Magnetic moments of Li3FeO3 (Pnma)

The starting structure is Materials Project mp-770886.

Method
VASP relaxed the atoms and the lattice in PBE+U, with PBE PAW potentials (Li_sv, O, Fe_pv), a 520 eV cutoff, Gaussian smearing of 0.05 eV, U = 5.3 eV on Fe d and 4×4×3 k-points along the computed cell's own vectors. r2SCAN was run once at that geometry, with no U, from the same starting spins. The spins are collinear and spin–orbit coupling is left out, so no moment has an orbital part. An atom's moment is the part within a sphere round it, so the atoms' moments needn't add up to the cell's. In a test, such moments on V to Ni lay typically 0.2 to 0.4 μB from measured ordered moments. In a test, a search of spin orders like the one below ended with antiparallel spins for three in four known antiferromagnets, and with parallel ones for seven in eight ferromagnets.

Computing times, on virtual CPUs of a shared server
Method | k-points | Work | Runs | Total CPU time
PBE+U (VASP) | 4×4×3 | 1 cell of 28 atoms, relaxed | 7 | 2.5 h
r2SCAN (VASP) | 4×4×3 | 1 cell of 28 atoms, fixed geometry | 1 | 75 min
A total includes any relaxation, mostly from another method's geometry, and further runs for band edges, spin states, other properties or references, whose cells and meshes can differ.

The PBE+U formation energy is against the pure elements, each relaxed by the same method but with no U on Fe. It includes the fitted corrections of Wang et al. (2021) that the Materials Project uses: −0.687 eV for each O and −2.256 eV for each Fe. In a test on known compounds, such values lay typically 0.05 eV per atom from measured enthalpies, and over 0.18 in one case of ten. It doesn't show whether the crystal is stable against other compounds.

Structure
The crystal is orthorhombic (Pnma). Its 28-atom cell in extended XYZ format, in Å:
28
Lattice="5.8585 0 0 0 5.8404 0 0 0 8.3911" pbc="T T T"
Li 2.903 0.11 2.101
Li 2.903 2.81 2.101
Li 4.4 4.38 8.193
Li 4.388 1.46 3.997
Li 0.026 5.73 6.297
Li 0.026 3.03 6.297
Li 5.833 0.11 2.095
Li 5.833 2.81 2.095
Li 1.47 4.38 4.394
Li 1.459 1.46 0.198
Li 2.955 3.03 6.29
Li 2.955 5.73 6.29
O 2.929 2.92 4.196
O 2.929 0 4.196
O 3.077 1.46 7.456
O 4.348 1.46 2.003
O 4.44 4.38 6.199
O 5.711 4.38 3.26
O 0 0 0
O 0 2.92 0
O 0.147 1.46 5.131
O 1.418 1.46 2.192
O 1.511 4.38 6.388
O 2.782 4.38 0.935
Fe 4.198 4.38 4.339
Fe 4.59 1.46 0.143
Fe 1.269 4.38 8.248
Fe 1.66 1.46 4.052

Spin moments in μB, in the same order of atoms:
PBE+U: 0.00 0.00 0.00 0.00 0.00 0.00 0.00 0.00 0.00 0.00 0.00 0.00 0.00 0.00 0.16 0.17 0.17 0.16 0.00 0.00 −0.16 −0.17 −0.17 −0.16 4.13 4.13 −4.13 −4.13
r2SCAN: 0.00 0.00 0.00 0.00 0.00 0.00 0.00 0.00 0.00 0.00 0.00 0.00 0.00 0.00 0.21 0.22 0.22 0.21 0.00 0.00 −0.21 −0.22 −0.22 −0.21 3.88 3.88 −3.88 −3.88

Results
Property | Method and value
Net spin moment of the 28-atom cell | PBE+U gives 0.00 μB, r2SCAN gives 0.00 μB
Formation energy | PBE+U gives −2.011 eV/atom
Volume | PBE+U gives 10.25 Å³ per atom

In PBE+U the state given has antiparallel spins that cancel, and a gap at the computed k-points. Its spins started with sizes of 5 μB on Fe. The crystal was first relaxed from a start with parallel spins, and two other patterns of signs were then tried at that geometry. The lower lay 119 meV per atom of Fe below the first state, so it was relaxed in its turn and is the one given. The first had parallel spins, with a net moment of 20.00 μB for this cell. An order that wasn't tried may lie lower. The relaxation kept the symmetry of the atoms and their starting spins. Any distortions of under 0.02 Å were then averaged out.